Relaxed structures: Ga4N3P

One point defect at a time was put into Ga4N3P: N vacancy (site 1 of 2); P vacancy. The perfect cell has 32 atoms. Its lattice was held, and the atoms relaxed.

Ga4N3P (I-42m), relaxed in r2SCAN (VASP):
{"group": "I-42m", "cell": {"a": 4.764, "c": 9.401}, "sites": [["Ga", "8i", 0.2238, 0.2238, 0.135], ["N", "2a", 0, 0, 0], ["N", "4d", 0, 0.5, 0.25], ["P", "2b", 0, 0, 0.5]]}

Ga4N3P (I-42m), relaxed in PBEsol (VASP):
{"group": "I-42m", "cell": {"a": 4.757, "c": 9.362}, "sites": [["Ga", "8i", 0.2232, 0.2232, 0.1352], ["N", "2a", 0, 0, 0], ["N", "4d", 0, 0.5, 0.25], ["P", "2b", 0, 0, 0.5]]}

Ga4N3P (I-42m), relaxed in TM (VASP):
{"group": "I-42m", "cell": {"a": 4.763, "c": 9.379}, "sites": [["Ga", "8i", 0.223, 0.223, 0.1348], ["N", "2a", 0, 0, 0], ["N", "4d", 0, 0.5, 0.25], ["P", "2b", 0, 0, 0.5]]}

A neutral N vacancy (site 1 of 2) in Ga4N3P (I-42m), 32-atom cell, relaxed in r2SCAN (VASP):
{"group": "I-4", "cell": {"a": 6.738, "c": 18.802}, "sites": [["Ga", "8g", 0.024, 0.7523, 0.058], ["Ga", "8g", 0.0266, 0.2513, 0.3082], ["Ga", "8g", 0.0269, 0.7489, 0.5571], ["Ga", "8g", 0.0303, 0.2471, 0.8038], ["N", "2a", 0, 0, 0], ["N", "2b", 0, 0, 0.5], ["N", "2c", 0, 0.5, 0.25], ["N", "4e", 0, 0, 0.2521], ["N", "4f", 0, 0.5, 0.0014], ["N", "8g", 0.249, 0.7508, 0.125], ["P", "8g", 0.2447, 0.7468, 0.8736]]}

A neutral N vacancy (site 1 of 2) in Ga4N3P (I-42m), 32-atom cell, relaxed in PBEsol (VASP):
{"group": "I-4", "cell": {"a": 6.728, "c": 18.723}, "sites": [["Ga", "8g", 0.0249, 0.7524, 0.0579], ["Ga", "8g", 0.027, 0.2512, 0.3078], ["Ga", "8g", 0.0279, 0.7489, 0.5567], ["Ga", "8g", 0.0306, 0.2472, 0.8042], ["N", "2a", 0, 0, 0], ["N", "2b", 0, 0, 0.5], ["N", "2c", 0, 0.5, 0.25], ["N", "4e", 0, 0, 0.2518], ["N", "4f", 0, 0.5, 0.0016], ["N", "8g", 0.2492, 0.2495, 0.8748], ["P", "8g", 0.2451, 0.7462, 0.8736]]}

A neutral P vacancy in Ga4N3P (I-42m), 32-atom cell, relaxed in r2SCAN (VASP):
{"group": "I-4m2", "cell": {"a": 6.738, "c": 18.802}, "sites": [["Ga", "8i", 0, 0.2203, 0.3171], ["Ga", "8i", 0, 0.228, 0.8209], ["Ga", "8i", 0, 0.2583, 0.5609], ["Ga", "8i", 0, 0.2766, 0.0678], ["N", "4e", 0, 0, 0.2467], ["N", "4f", 0, 0.5, 0.0008], ["N", "16j", 0.2439, 0.2446, 0.3781], ["P", "2a", 0, 0, 0], ["P", "2c", 0, 0.5, 0.25], ["P", "2d", 0, 0.5, 0.75]]}

A neutral P vacancy in Ga4N3P (I-42m), 32-atom cell, relaxed in PBEsol (VASP):
{"group": "I-4m2", "cell": {"a": 6.728, "c": 18.723}, "sites": [["Ga", "8i", 0, 0.2194, 0.3172], ["Ga", "8i", 0, 0.2278, 0.8212], ["Ga", "8i", 0, 0.2586, 0.5607], ["Ga", "8i", 0, 0.2772, 0.0681], ["N", "4e", 0, 0, 0.2464], ["N", "4f", 0, 0.5, 0.0009], ["N", "16j", 0.2436, 0.2441, 0.3782], ["P", "2a", 0, 0, 0], ["P", "2c", 0, 0.5, 0.25], ["P", "2d", 0, 0.5, 0.75]]}

A neutral P vacancy in Ga4N3P (I-42m), 32-atom cell, relaxed in TM (VASP):
{"group": "I-4m2", "cell": {"a": 6.735, "c": 18.757}, "sites": [["Ga", "8i", 0, 0.2197, 0.3173], ["Ga", "8i", 0, 0.2274, 0.8214], ["Ga", "8i", 0, 0.2558, 0.5609], ["Ga", "8i", 0, 0.2782, 0.0674], ["N", "4e", 0, 0, 0.2464], ["N", "4f", 0, 0.5, 0.5001], ["N", "16j", 0.2432, 0.2444, 0.3784], ["P", "2a", 0, 0, 0], ["P", "2c", 0, 0.5, 0.25], ["P", "2d", 0, 0.5, 0.75]]}
